Relaxed structures: KIn2TiCl6

In KIn2TiCl6, every K atom was replaced by Na or Rb. Each began in the structure of KIn2TiCl6, and the atoms and the lattice relaxed within its symmetry.

NaIn2TiCl6 (R-3), spin-polarized, relaxed in r2SCAN (VASP):
{"group": "R-3", "cell": {"a": 7.32, "c": 16.955}, "sites": [["Cl", "18f", 0.0305, 0.4527, 0.7498], ["In", "6c", 0, 0, 0.2381], ["Na", "3b", 0, 0, 0.5], ["Ti", "3a", 0, 0, 0]]}
